Relaxed structures: Ba2LaTaO6

In Ba2LaTaO6, one Ba atom in 8 was replaced by Y or Lu. All runs used one cell of 40 atoms, in which the atoms and the lattice relaxed.

Ba2LaTaO6 (R-3), relaxed in r2SCAN+rVV10+SOC:
{"group": "R-3", "cell": {"a": 6.138, "c": 14.733}, "sites": [["Ba", "6c", 0, 0, 0.2523], ["La", "3a", 0, 0, 0], ["O", "18f", 0.0339, 0.4561, 0.2445], ["Ta", "3b", 0, 0, 0.5]]}

Y substituting for Ba in Ba2LaTaO6 (R-3), 1 in 8, relaxed in r2SCAN:
{"group": "R3", "cell": {"a": 12.272, "c": 14.694}, "sites": [["Ba", "3a", 0, 0, 0.7498], ["Ba", "9b", 0.0032, 0.4981, 0.7483], ["Ba", "9b", 0.1661, 0.3405, 0.585], ["La", "3a", 0, 0, 0.0034], ["La", "9b", 0.001, 0.505, 0.9993], ["O", "9b", 0.013, 0.7213, 0.7653], ["O", "9b", 0.015, 0.2268, 0.7559], ["O", "9b", 0.038, 0.1423, 0.412], ["O", "9b", 0.0533, 0.382, 0.9045], ["O", "9b", 0.0697, 0.8765, 0.9157], ["O", "9b", 0.1503, 0.1104, 0.5745], ["O", "9b", 0.1599, 0.6889, 0.9133], ["O", "9b", 0.1924, 0.0659, 0.0771], ["Ta", "3a", 0, 0, 0.5028], ["Ta", "9b", 0.1662, 0.3392, 0.8337], ["Y", "3a", 0, 0, 0.2902]]}

Y substituting for Ba in Ba2LaTaO6 (R-3), 1 in 8, relaxed in PBEsol:
{"group": "R3", "cell": {"a": 12.197, "c": 14.564}, "sites": [["Ba", "3a", 0, 0, 0.7485], ["Ba", "9b", 0.0031, 0.4976, 0.7478], ["Ba", "9b", 0.1662, 0.341, 0.5849], ["La", "3a", 0, 0, 0.0031], ["La", "9b", 0.0012, 0.5054, 0.9992], ["O", "9b", 0.0122, 0.7191, 0.7652], ["O", "9b", 0.0143, 0.225, 0.7556], ["O", "9b", 0.0367, 0.1426, 0.412], ["O", "9b", 0.052, 0.3812, 0.9049], ["O", "9b", 0.0681, 0.8754, 0.9163], ["O", "9b", 0.1504, 0.1126, 0.5757], ["O", "9b", 0.161, 0.6888, 0.9137], ["O", "9b", 0.1927, 0.0646, 0.076], ["Ta", "3a", 0, 0, 0.5032], ["Ta", "9b", 0.1664, 0.339, 0.8337], ["Y", "3a", 0, 0, 0.2904]]}

Y substituting for Ba in Ba2LaTaO6 (R-3), 1 in 8, relaxed in r2SCAN+rVV10+SOC:
{"group": "R3", "cell": {"a": 12.237, "c": 14.62}, "sites": [["Ba", "3a", 0, 0, 0.7498], ["Ba", "9b", 0.003, 0.4977, 0.7483], ["Ba", "9b", 0.1658, 0.3399, 0.5847], ["La", "3a", 0, 0, 0.0032], ["La", "9b", 0.0009, 0.5052, 0.9993], ["O", "9b", 0.0128, 0.7206, 0.7653], ["O", "9b", 0.0148, 0.2264, 0.7559], ["O", "9b", 0.0379, 0.1424, 0.4121], ["O", "9b", 0.0535, 0.3818, 0.9051], ["O", "9b", 0.0689, 0.8759, 0.9159], ["O", "9b", 0.1504, 0.1106, 0.5749], ["O", "9b", 0.1601, 0.6884, 0.913], ["O", "9b", 0.1925, 0.0655, 0.0769], ["Ta", "3a", 0, 0, 0.5027], ["Ta", "9b", 0.1664, 0.3392, 0.8338], ["Y", "3a", 0, 0, 0.2891]]}

Lu substituting for Ba in Ba2LaTaO6 (R-3), 1 in 8, relaxed in r2SCAN:
{"group": "R3", "cell": {"a": 12.254, "c": 14.686}, "sites": [["Ba", "3a", 0, 0, 0.7499], ["Ba", "9b", 0.0028, 0.4971, 0.748], ["Ba", "9b", 0.166, 0.3407, 0.5844], ["La", "3a", 0, 0, 0.004], ["La", "9b", 0.0023, 0.5064, 0.9989], ["Lu", "3a", 0, 0, 0.2937], ["O", "9b", 0.0129, 0.7202, 0.7664], ["O", "9b", 0.0144, 0.2268, 0.7561], ["O", "9b", 0.0379, 0.1417, 0.4117], ["O", "9b", 0.0518, 0.3819, 0.9039], ["O", "9b", 0.0704, 0.876, 0.9161], ["O", "9b", 0.1506, 0.1106, 0.5748], ["O", "9b", 0.1665, 0.6901, 0.9134], ["O", "9b", 0.1935, 0.066, 0.0756], ["Ta", "3a", 0, 0, 0.5035], ["Ta", "9b", 0.1661, 0.3402, 0.8337]]}

Lu substituting for Ba in Ba2LaTaO6 (R-3), 1 in 8, relaxed in PBEsol:
{"group": "R3", "cell": {"a": 12.181, "c": 14.56}, "sites": [["Ba", "3a", 0, 0, 0.7489], ["Ba", "9b", 0.0027, 0.4966, 0.7475], ["Ba", "9b", 0.1662, 0.3412, 0.5842], ["La", "3a", 0, 0, 0.0037], ["La", "9b", 0.0023, 0.5067, 0.9988], ["Lu", "3a", 0, 0, 0.2937], ["O", "9b", 0.0121, 0.7181, 0.7663], ["O", "9b", 0.0136, 0.225, 0.7558], ["O", "9b", 0.0367, 0.1421, 0.4118], ["O", "9b", 0.0506, 0.3812, 0.9043], ["O", "9b", 0.0688, 0.8752, 0.9166], ["O", "9b", 0.1507, 0.1128, 0.5759], ["O", "9b", 0.1669, 0.69, 0.9137], ["O", "9b", 0.1938, 0.0649, 0.0746], ["Ta", "3a", 0, 0, 0.504], ["Ta", "9b", 0.1662, 0.3398, 0.8336]]}

Lu substituting for Ba in Ba2LaTaO6 (R-3), 1 in 8, relaxed in r2SCAN+rVV10+SOC:
{"group": "R3", "cell": {"a": 12.218, "c": 14.613}, "sites": [["Ba", "3a", 0, 0, 0.7504], ["Ba", "9b", 0.0025, 0.4966, 0.748], ["Ba", "9b", 0.1658, 0.3401, 0.5841], ["La", "3a", 0, 0, 0.0041], ["La", "9b", 0.0022, 0.5067, 0.9988], ["Lu", "3a", 0, 0, 0.2929], ["O", "9b", 0.0127, 0.7195, 0.7665], ["O", "9b", 0.014, 0.2263, 0.7562], ["O", "9b", 0.038, 0.1418, 0.4117], ["O", "9b", 0.0519, 0.3816, 0.9045], ["O", "9b", 0.0696, 0.8753, 0.9163], ["O", "9b", 0.1508, 0.1107, 0.5751], ["O", "9b", 0.1668, 0.6897, 0.913], ["O", "9b", 0.1939, 0.0656, 0.0752], ["Ta", "3a", 0, 0, 0.5035], ["Ta", "9b", 0.1662, 0.3401, 0.8337]]}
